Relaxed structures: ZrPtAl

In ZrPtAl, every Pt atom was replaced by Cu, Rh or Ag. Each began in the structure of ZrPtAl, and the atoms and the lattice relaxed within its symmetry.

ZrPtAl (P-62m), relaxed in PBEsol (our DFT code):
{"group": "P-62m", "cell": {"a": 7.026, "c": 3.675}, "sites": [["Al", "3g", 0, 0.2557, 0.5], ["Pt", "1a", 0, 0, 0], ["Pt", "2d", "1/3", "2/3", 0.5], ["Zr", "3f", 0, 0.5963, 0]]}

ZrPtAl (P-62m), relaxed in OFR2 (VASP) (doubtful: it relaxed to a cell whose proportions differ from the given one's by over 8%):
{"group": "P-62m", "cell": {"a": 6.821, "c": 3.904}, "sites": [["Al", "3g", 0, 0.2491, 0.5], ["Pt", "1a", 0, 0, 0], ["Pt", "2d", "1/3", "2/3", 0.5], ["Zr", "3f", 0, 0.5876, 0]]}

ZrPtAl (P-62m), relaxed in HSE06 (our DFT code):
{"group": "P-62m", "cell": {"a": 7.123, "c": 3.615}, "sites": [["Al", "3g", 0, 0.2571, 0.5], ["Pt", "1a", 0, 0, 0], ["Pt", "2d", "1/3", "2/3", 0.5], ["Zr", "3f", 0, 0.5979, 0]]}

ZrCuAl (P-62m), relaxed in PBEsol (our DFT code):
{"group": "P-62m", "cell": {"a": 6.543, "c": 3.931}, "sites": [["Al", "3g", 0, 0.2473, 0.5], ["Cu", "1a", 0, 0, 0], ["Cu", "2d", "1/3", "2/3", 0.5], ["Zr", "3f", 0, 0.5843, 0]]}

ZrCuAl (P-62m), relaxed in OFR2 (VASP):
{"group": "P-62m", "cell": {"a": 6.542, "c": 3.945}, "sites": [["Al", "3g", 0, 0.2461, 0.5], ["Cu", "1a", 0, 0, 0], ["Cu", "2d", "1/3", "2/3", 0.5], ["Zr", "3f", 0, 0.5835, 0]]}

ZrCuAl (P-62m), relaxed in HSE06 (our DFT code):
{"group": "P-62m", "cell": {"a": 6.581, "c": 3.984}, "sites": [["Al", "3g", 0, 0.2465, 0.5], ["Cu", "1a", 0, 0, 0], ["Cu", "2d", "1/3", "2/3", 0.5], ["Zr", "3f", 0, 0.5824, 0]]}

ZrRhAl (P-62m), relaxed in r2SCAN (our DFT code):
{"group": "P-62m", "cell": {"a": 7.119, "c": 3.517}, "sites": [["Al", "3g", 0, 0.2541, 0.5], ["Rh", "1a", 0, 0, 0], ["Rh", "2d", "1/3", "2/3", 0.5], ["Zr", "3f", 0, 0.5913, 0]]}

ZrRhAl (P-62m), relaxed in OFR2 (VASP):
{"group": "P-62m", "cell": {"a": 7.089, "c": 3.5}, "sites": [["Al", "3g", 0, 0.2556, 0.5], ["Rh", "1a", 0, 0, 0], ["Rh", "2d", "1/3", "2/3", 0.5], ["Zr", "3f", 0, 0.5927, 0]]}

ZrRhAl (P-62m), relaxed in HSE06 (our DFT code):
{"group": "P-62m", "cell": {"a": 7.132, "c": 3.474}, "sites": [["Al", "3g", 0, 0.255, 0.5], ["Rh", "1a", 0, 0, 0], ["Rh", "2d", "1/3", "2/3", 0.5], ["Zr", "3f", 0, 0.5908, 0]]}

ZrAgAl (P-62m), relaxed in OFR2 (VASP):
{"group": "P-62m", "cell": {"a": 6.756, "c": 4.179}, "sites": [["Ag", "1a", 0, 0, 0], ["Ag", "2d", "1/3", "2/3", 0.5], ["Al", "3g", 0, 0.2456, 0.5], ["Zr", "3f", 0, 0.5757, 0]]}

ZrAgAl (P-62m), relaxed in HSE06 (our DFT code):
{"group": "P-62m", "cell": {"a": 6.787, "c": 4.224}, "sites": [["Ag", "1a", 0, 0, 0], ["Ag", "2d", "1/3", "2/3", 0.5], ["Al", "3g", 0, 0.2462, 0.5], ["Zr", "3f", 0, 0.5731, 0]]}

ZrAgAl (P-62m), held on the lattice of ZrPtAl, relaxed in PBEsol (our DFT code):
{"group": "P-62m", "cell": {"a": 7.026, "c": 3.675}, "sites": [["Ag", "1a", 0, 0, 0], ["Ag", "2d", "1/3", "2/3", 0.5], ["Al", "3g", 0, 0.2571, 0.5], ["Zr", "3f", 0, 0.5989, 0]]}

ZrAgAl (P-62m), held on the lattice of ZrPtAl, relaxed in r2SCAN (our DFT code) (doubtful: it relaxed to a cell whose proportions differ from the given one's by over 8%):
{"group": "P-62m", "cell": {"a": 6.82, "c": 3.961}, "sites": [["Ag", "1a", 0, 0, 0], ["Ag", "2d", "1/3", "2/3", 0.5], ["Al", "3g", 0, 0.2473, 0.5], ["Zr", "3f", 0, 0.5848, 0]]}

ZrAgAl (P-62m), held on the lattice of ZrPtAl, relaxed in OFR2 (VASP) (doubtful: it relaxed to a cell whose proportions differ from the given one's by over 8%):
{"group": "P-62m", "cell": {"a": 6.821, "c": 3.905}, "sites": [["Ag", "1a", 0, 0, 0], ["Ag", "2d", "1/3", "2/3", 0.5], ["Al", "3g", 0, 0.2486, 0.5], ["Zr", "3f", 0, 0.5872, 0]]}

ZrAgAl (P-62m), held on the lattice of ZrPtAl, relaxed in HSE06 (our DFT code):
{"group": "P-62m", "cell": {"a": 7.121, "c": 3.617}, "sites": [["Ag", "1a", 0, 0, 0], ["Ag", "2d", "1/3", "2/3", 0.5], ["Al", "3g", 0, 0.2605, 0.5], ["Zr", "3f", 0, 0.6012, 0]]}
